Relaxed structures: Cs2AgPbBr5Cl

In Cs2AgPbBr5Cl, every Pb atom was replaced by Si, Ge or Sn. Each began in the structure of Cs2AgPbBr5Cl, and the atoms and the lattice relaxed within its symmetry.

Cs2AgPbBr5Cl (I4mm), relaxed in r2SCAN (our DFT code):
{"group": "I4mm", "cell": {"a": 7.969, "c": 11.01}, "sites": [["Ag", "2a", 0, 0, 0.9932], ["Br", "2a", 0, 0, 0.2431], ["Br", "8c", 0.2445, 0.2445, 0.0007], ["Cl", "2a", 0, 0, 0.7544], ["Cs", "4b", 0, 0.5, 0.251], ["Pb", "2a", 0, 0, 0.5042]]}

Cs2AgPbBr5Cl (I4mm), relaxed in HSE03 (our DFT code):
{"group": "I4mm", "cell": {"a": 8.006, "c": 11.069}, "sites": [["Ag", "2a", 0, 0, 0.9928], ["Br", "2a", 0, 0, 0.2446], ["Br", "8c", 0.2463, 0.2463, 0.0012], ["Cl", "2a", 0, 0, 0.7517], ["Cs", "4b", 0, 0.5, 0.2511], ["Pb", "2a", 0, 0, 0.5039]]}

Cs2AgPbBr5Cl (I4mm), relaxed in LDA (SIESTA):
{"group": "I4mm", "cell": {"a": 7.78, "c": 10.75}, "sites": [["Ag", "2a", 0, 0, 0.9921], ["Br", "2a", 0, 0, 0.241], ["Br", "8c", 0.2428, 0.2428, 0.001], ["Cl", "2a", 0, 0, 0.7562], ["Cs", "4b", 0, 0.5, 0.2515], ["Pb", "2a", 0, 0, 0.5037]]}

Cs2AgSiBr5Cl (I4mm), unstable to distortion according to a learned potential, relaxed in PBEsol (our DFT code):
{"group": "I4mm", "cell": {"a": 7.503, "c": 10.434}, "sites": [["Ag", "2a", 0, 0, 0.9933], ["Br", "2a", 0, 0, 0.2595], ["Br", "8c", 0.2404, 0.2404, 0.5021], ["Cl", "2a", 0, 0, 0.7304], ["Cs", "4b", 0, 0.5, 0.2517], ["Si", "2a", 0, 0, 0.5052]]}

Cs2AgSiBr5Cl (I4mm), unstable to distortion according to a learned potential, relaxed in HSE03 (our DFT code) (doubtful: this method may have relaxed the cell to another structure than the given one):
{"group": "I4mm", "cell": {"a": 7.568, "c": 11.288}, "sites": [["Ag", "2a", 0, 0, 0.0236], ["Br", "2a", 0, 0, 0.2671], ["Br", "8c", 0.2383, 0.2383, 0.4987], ["Cl", "2a", 0, 0, 0.7067], ["Cs", "4b", 0, 0.5, 0.2495], ["Si", "2a", 0, 0, 0.5089]]}

Cs2AgSiBr5Cl (I4mm), unstable to distortion according to a learned potential, relaxed in HSE06 (our DFT code) (doubtful: this method may have relaxed the cell to another structure than the given one):
{"group": "I4mm", "cell": {"a": 7.556, "c": 11.328}, "sites": [["Ag", "2a", 0, 0, 0.0254], ["Br", "2a", 0, 0, 0.2673], ["Br", "8c", 0.2383, 0.2383, 0.4984], ["Cl", "2a", 0, 0, 0.7057], ["Cs", "4b", 0, 0.5, 0.2495], ["Si", "2a", 0, 0, 0.5089]]}

Cs2AgSiBr5Cl (I4mm), unstable to distortion according to a learned potential, relaxed in LDA (SIESTA):
{"group": "I4mm", "cell": {"a": 7.432, "c": 10.293}, "sites": [["Ag", "2a", 0, 0, 0.9902], ["Br", "2a", 0, 0, 0.2571], ["Br", "8c", 0.2417, 0.2417, 0.5026], ["Cl", "2a", 0, 0, 0.7344], ["Cs", "4b", 0, 0.5, 0.252], ["Si", "2a", 0, 0, 0.5037]]}

Cs2AgGeBr5Cl (I4mm), relaxed in PBEsol (our DFT code):
{"group": "I4mm", "cell": {"a": 7.589, "c": 10.508}, "sites": [["Ag", "2a", 0, 0, 0.9916], ["Br", "2a", 0, 0, 0.2526], ["Br", "8c", 0.246, 0.246, 0.502], ["Cl", "2a", 0, 0, 0.7413], ["Cs", "4b", 0, 0.5, 0.2515], ["Ge", "2a", 0, 0, 0.5036]]}

Cs2AgGeBr5Cl (I4mm), relaxed in HSE03 (our DFT code):
{"group": "I4mm", "cell": {"a": 7.732, "c": 10.766}, "sites": [["Ag", "2a", 0, 0, 0.9935], ["Br", "2a", 0, 0, 0.257], ["Br", "8c", 0.2424, 0.2424, 0.5021], ["Cl", "2a", 0, 0, 0.7345], ["Cs", "4b", 0, 0.5, 0.2512], ["Ge", "2a", 0, 0, 0.5043]]}

Cs2AgGeBr5Cl (I4mm), relaxed in HSE06 (our DFT code):
{"group": "I4mm", "cell": {"a": 7.727, "c": 10.762}, "sites": [["Ag", "2a", 0, 0, 0.9935], ["Br", "2a", 0, 0, 0.2572], ["Br", "8c", 0.2423, 0.2423, 0.5021], ["Cl", "2a", 0, 0, 0.7343], ["Cs", "4b", 0, 0.5, 0.2512], ["Ge", "2a", 0, 0, 0.5043]]}

Cs2AgGeBr5Cl (I4mm), relaxed in LDA (SIESTA):
{"group": "I4mm", "cell": {"a": 7.517, "c": 10.407}, "sites": [["Ag", "2a", 0, 0, 0.9902], ["Br", "2a", 0, 0, 0.2509], ["Br", "8c", 0.2471, 0.2471, 0.5024], ["Cl", "2a", 0, 0, 0.7431], ["Cs", "4b", 0, 0.5, 0.2519], ["Ge", "2a", 0, 0, 0.5025]]}

Cs2AgSnBr5Cl (I4mm), relaxed in PBEsol (our DFT code):
{"group": "I4mm", "cell": {"a": 7.773, "c": 10.752}, "sites": [["Ag", "2a", 0, 0, 0.9921], ["Br", "2a", 0, 0, 0.2468], ["Br", "8c", 0.2481, 0.2481, 0.0015], ["Cl", "2a", 0, 0, 0.7486], ["Cs", "4b", 0, 0.5, 0.2514], ["Sn", "2a", 0, 0, 0.5037]]}

Cs2AgSnBr5Cl (I4mm), relaxed in HSE03 (our DFT code):
{"group": "I4mm", "cell": {"a": 7.92, "c": 10.982}, "sites": [["Ag", "2a", 0, 0, 0.9924], ["Br", "2a", 0, 0, 0.2509], ["Br", "8c", 0.2481, 0.2481, 0.5019], ["Cl", "2a", 0, 0, 0.7431], ["Cs", "4b", 0, 0.5, 0.2512], ["Sn", "2a", 0, 0, 0.5037]]}

Cs2AgSnBr5Cl (I4mm), relaxed in HSE06 (our DFT code):
{"group": "I4mm", "cell": {"a": 7.915, "c": 10.978}, "sites": [["Ag", "2a", 0, 0, 0.9924], ["Br", "2a", 0, 0, 0.251], ["Br", "8c", 0.2479, 0.2479, 0.5019], ["Cl", "2a", 0, 0, 0.7428], ["Cs", "4b", 0, 0.5, 0.2512], ["Sn", "2a", 0, 0, 0.5037]]}

Cs2AgSnBr5Cl (I4mm), relaxed in LDA (SIESTA):
{"group": "I4mm", "cell": {"a": 7.692, "c": 10.636}, "sites": [["Ag", "2a", 0, 0, 0.9909], ["Br", "2a", 0, 0, 0.2453], ["Br", "8c", 0.2471, 0.2471, 0.0019], ["Cl", "2a", 0, 0, 0.75], ["Cs", "4b", 0, 0.5, 0.2517], ["Sn", "2a", 0, 0, 0.5031]]}

Cs2AgGeBr5Cl (I4mm), held on the lattice of Cs2AgPbBr5Cl, relaxed in r2SCAN (our DFT code):
{"group": "I4mm", "cell": {"a": 7.968, "c": 11.009}, "sites": [["Ag", "2a", 0, 0, 0.0016], ["Br", "2a", 0, 0, 0.2546], ["Br", "8c", 0.242, 0.242, 0.5014], ["Cl", "2a", 0, 0, 0.7302], ["Cs", "4b", 0, 0.5, 0.2504], ["Ge", "2a", 0, 0, 0.5073]]}

Cs2AgGeBr5Cl (I4mm), held on the lattice of Cs2AgPbBr5Cl, relaxed in PBEsol (our DFT code):
{"group": "I4mm", "cell": {"a": 7.865, "c": 10.867}, "sites": [["Ag", "2a", 0, 0, 0.998], ["Br", "2a", 0, 0, 0.2539], ["Br", "8c", 0.2444, 0.2444, 0.5015], ["Cl", "2a", 0, 0, 0.735], ["Cs", "4b", 0, 0.5, 0.2505], ["Ge", "2a", 0, 0, 0.506]]}

Cs2AgGeBr5Cl (I4mm), held on the lattice of Cs2AgPbBr5Cl, relaxed in HSE03 (our DFT code):
{"group": "I4mm", "cell": {"a": 8.007, "c": 11.071}, "sites": [["Ag", "2a", 0, 0, 0.0084], ["Br", "2a", 0, 0, 0.2566], ["Br", "8c", 0.2387, 0.2387, 0.5009], ["Cl", "2a", 0, 0, 0.7238], ["Cs", "4b", 0, 0.5, 0.2501], ["Ge", "2a", 0, 0, 0.5074]]}

Cs2AgGeBr5Cl (I4mm), held on the lattice of Cs2AgPbBr5Cl, relaxed in HSE06 (our DFT code):
{"group": "I4mm", "cell": {"a": 8.001, "c": 11.066}, "sites": [["Ag", "2a", 0, 0, 0.0085], ["Br", "2a", 0, 0, 0.2568], ["Br", "8c", 0.2384, 0.2384, 0.5009], ["Cl", "2a", 0, 0, 0.7236], ["Cs", "4b", 0, 0.5, 0.25], ["Ge", "2a", 0, 0, 0.5074]]}

Cs2AgGeBr5Cl (I4mm), held on the lattice of Cs2AgPbBr5Cl, relaxed in LDA (SIESTA):
{"group": "I4mm", "cell": {"a": 7.78, "c": 10.751}, "sites": [["Ag", "2a", 0, 0, 0.9916], ["Br", "2a", 0, 0, 0.2523], ["Br", "8c", 0.246, 0.246, 0.5021], ["Cl", "2a", 0, 0, 0.7417], ["Cs", "4b", 0, 0.5, 0.2512], ["Ge", "2a", 0, 0, 0.5034]]}
